Relaxed structures: ScTaS6

One point defect at a time was put into ScTaS6: S vacancy (site 6 of 6); Sc vacancy. The perfect cell has 32 atoms. Its lattice was held, and the atoms relaxed.

A neutral S vacancy (site 6 of 6) in ScTaS6 (Pm), 32-atom cell, spin-polarized, relaxed in r2SCAN+D3(BJ) (VASP):
31
Lattice="-5.0593 6.8993 -0.0202 -5.0593 -6.8993 -0.0202 3.9074 0 8.9214" pbc="T T T"
S -5.894 -3.497 1.456
S -2.864 -3.396 1.504
S -5.888 0 1.526
S -2.857 0 1.505
S -0.835 0 1.483
S -2.864 3.396 1.504
S -5.894 3.497 1.456
S -7.918 0 1.552
Ta -6.898 -1.83 2.99
Ta -6.898 1.83 2.99
Ta -1.838 -1.665 3.085
Ta -1.838 1.665 3.085
S -4.311 -5.196 3.892
S -4.447 -1.697 3.898
S -4.447 1.697 3.898
S -4.311 5.196 3.892
S -1.847 -3.484 4.857
S -1.85 0 4.903
S -1.847 3.484 4.857
Sc -4.382 -3.448 5.8
Sc -4.294 0 5.838
Sc 0.585 0 5.839
Sc -4.382 3.448 5.8
S -3.342 -1.751 7.448
S -5.394 -1.693 7.45
S 1.75 -1.685 7.392
S -5.394 1.693 7.45
S 1.75 1.685 7.392
S -3.342 1.751 7.448
S -0.299 -1.745 7.512
S -0.299 1.745 7.512

A neutral S vacancy (site 6 of 6) in ScTaS6 (Pm), 32-atom cell, spin-polarized, relaxed in rev-vdW-DF2 (VASP) (doubtful):
31
Lattice="-5.0528 6.8862 -0.0216 -5.0528 -6.8862 -0.0216 3.9048 0 8.9236" pbc="T T T"
S -5.875 -3.506 1.428
S -5.875 3.506 1.428
S -2.883 -3.372 1.486
S -5.86 0 1.548
S -2.866 0 1.492
S -0.815 0 1.478
S -2.883 3.372 1.486
S -7.921 0 1.561
Ta -6.89 -1.862 2.976
Ta -6.89 1.862 2.976
Ta -1.836 -1.663 3.087
Ta -1.836 1.663 3.087
S -4.303 -5.173 3.887
S -4.445 -1.705 3.896
S -4.445 1.705 3.896
S -4.303 5.173 3.887
S -1.845 -3.471 4.876
S -1.85 0 4.921
S -1.845 3.471 4.876
Sc -4.375 -3.44 5.82
Sc -4.296 0 5.847
Sc 0.589 0 5.84
Sc -4.375 3.44 5.82
S -3.315 -1.742 7.444
S 1.772 -1.679 7.38
S -3.315 1.742 7.444
S 1.772 1.679 7.38
S -5.398 -1.691 7.461
S -0.306 -1.736 7.518
S -5.398 1.691 7.461
S -0.306 1.736 7.518

A neutral Sc vacancy in ScTaS6 (Pm), 32-atom cell, spin-polarized, relaxed in r2SCAN+D3(BJ) (VASP):
31
Lattice="-5.0593 6.8993 -0.0202 -5.0593 -6.8993 -0.0202 3.9074 0 8.9214" pbc="T T T"
S -5.876 -3.455 1.517
S -7.9 0 1.49
S -5.859 0 1.495
S -0.849 0 1.498
S -5.876 3.455 1.517
S -2.866 -3.448 1.563
S -2.889 0 1.574
S -2.866 3.448 1.563
Ta -6.903 -1.707 3.055
Ta -1.821 -1.708 3.089
Ta -6.903 1.707 3.055
Ta -1.821 1.708 3.089
S -4.37 -5.279 3.856
S -4.373 -1.757 3.908
S -4.373 1.757 3.908
S -4.37 5.279 3.856
S -1.844 -3.454 4.847
S -6.878 0 4.809
S -1.855 0 4.843
S -1.844 3.454 4.847
Sc -4.382 -3.596 5.766
Sc -4.376 0 5.821
Sc -4.382 3.596 5.766
S -5.388 -1.841 7.429
S -3.345 -1.845 7.4
S 1.666 -1.501 7.432
S 1.666 1.501 7.432
S -5.388 1.841 7.429
S -3.345 1.845 7.4
S -0.282 -1.518 7.492
S -0.282 1.518 7.492

A neutral Sc vacancy in ScTaS6 (Pm), 32-atom cell, spin-polarized, relaxed in rev-vdW-DF2 (VASP) (doubtful):
31
Lattice="-5.0528 6.8862 -0.0216 -5.0528 -6.8862 -0.0216 3.9048 0 8.9236" pbc="T T T"
S -5.843 -3.457 1.509
S -2.874 -3.446 1.546
S -7.898 0 1.473
S -5.825 0 1.474
S -0.838 0 1.484
S -2.874 3.446 1.546
S -5.843 3.457 1.509
S -2.909 0 1.56
Ta -6.884 -1.703 3.044
Ta -6.884 1.703 3.044
Ta -1.826 -1.704 3.081
Ta -1.826 1.704 3.081
S -4.362 -5.29 3.855
S -4.365 -1.765 3.907
S -4.365 1.765 3.907
S -4.362 5.29 3.855
S -6.868 0 4.821
S -1.842 -3.448 4.863
S -1.847 0 4.858
S -1.842 3.448 4.863
Sc -4.377 -3.608 5.784
Sc -4.37 0 5.825
Sc -4.377 3.608 5.784
S -5.394 -1.834 7.432
S -3.327 -1.839 7.398
S 1.676 -1.489 7.437
S 1.676 1.489 7.437
S -5.394 1.834 7.432
S -3.327 1.839 7.398
S -0.301 -1.516 7.509
S -0.301 1.516 7.509
